Relaxed structures: InAs

In InAs, a fraction x of the As atoms was replaced by Sb. Every composition used one cell of 8 atoms with 4 of these sites, and the atoms and the lattice relaxed.

InSb (F-43m), relaxed in PBE (GPAW):
{"group": "F-43m", "cell": {"a": 6.61}, "sites": [["In", "4d", 0.25, 0.25, 0.75], ["Sb", "4a", 0, 0, 0]]}
